ScAu4Al (F-43m)

This crystal was derived from ScCu4Al (F-43m) by replacing Cu by Au.

We optimised the atoms and lattice with plane-wave r2SCAN in our DFT code, keeping the symmetry. For comparison we relaxed it with the hybrid HSE06 (our DFT code), PBEsol (our DFT code) and the machine-learned potential SevenNet-0.

Computing times, on virtual CPUs of a shared AMD EPYC server
Method | k-points | One run
r2SCAN (our DFT code) | 9×9×9 | 40 s on 1 CPU
r2SCAN (GPAW) | 9×9×9 | not given
PBEsol (our DFT code) | 9×9×9 | 26 s on 1 CPU
SCAN (GPAW) | 9×9×9 | not given
OFR2 (VASP) | 9×9×9 | not given
HSE06 (our DFT code) | 7×7×7 | 37 s on 6 CPUs
SevenNet-0 | n/a | under 1 s on 1 CPU
One run is the wall time to compute the 6-atom cell from scratch, at fixed geometry with those k-points, plus any analysis of its bands, orbitals and charges, which differs between methods.

A machine-learned potential finds that this structure, once disturbed, distorts and gains at least 177 meV per atom. HSE06 tends to make a metal's bands too wide and its moments too large, so a GGA is often nearer to measurement. The density of states is a broadened average over interpolated bands, and can be 20% or more from the value at the Fermi level itself.

The crystal is cubic (F-43m). Its primitive cell in fractional coordinates:
a, b, c = 5.428, 5.428, 5.428 Å; α, β, γ = 60°, 60°, 60°
Al 0.75 0.75 0.75
Sc 0 0 0
Au 0.375 0.875 0.375
Au 0.375 0.375 0.875
Au 0.375 0.375 0.375
Au 0.875 0.375 0.375

Property | Method and value
Formation energy (eV/atom) | r2SCAN gives −0.243, HSE06 gives −0.262, PBEsol gives −0.267, SevenNet-0 gives −0.294
Volume per atom (Å³) | r2SCAN gives 18.85, HSE06 gives 18.93, PBEsol gives 18.49, SevenNet-0 gives 19.25
Bulk modulus (GPa) | HSE06 gives 128, PBEsol gives 138
Density of states at E_F (states/eV per atom) | r2SCAN gives 0.23, HSE06 gives 0.16, PBEsol gives 0.31
Shear modulus (GPa) | HSE06 gives 39, PBEsol gives 35
Debye temperature from elasticity (K) | HSE06 gives 221, PBEsol gives 209
Highest phonon at Γ (cm⁻¹) | r2SCAN gives 247, HSE06 gives 245, PBEsol gives 253, SevenNet-0 gives 258

It has no band gap in r2SCAN. It has none in HSE06 either.

At 0 K, r2SCAN finds it unstable, with imaginary vibration at the zone centre (down to 67i cm⁻¹).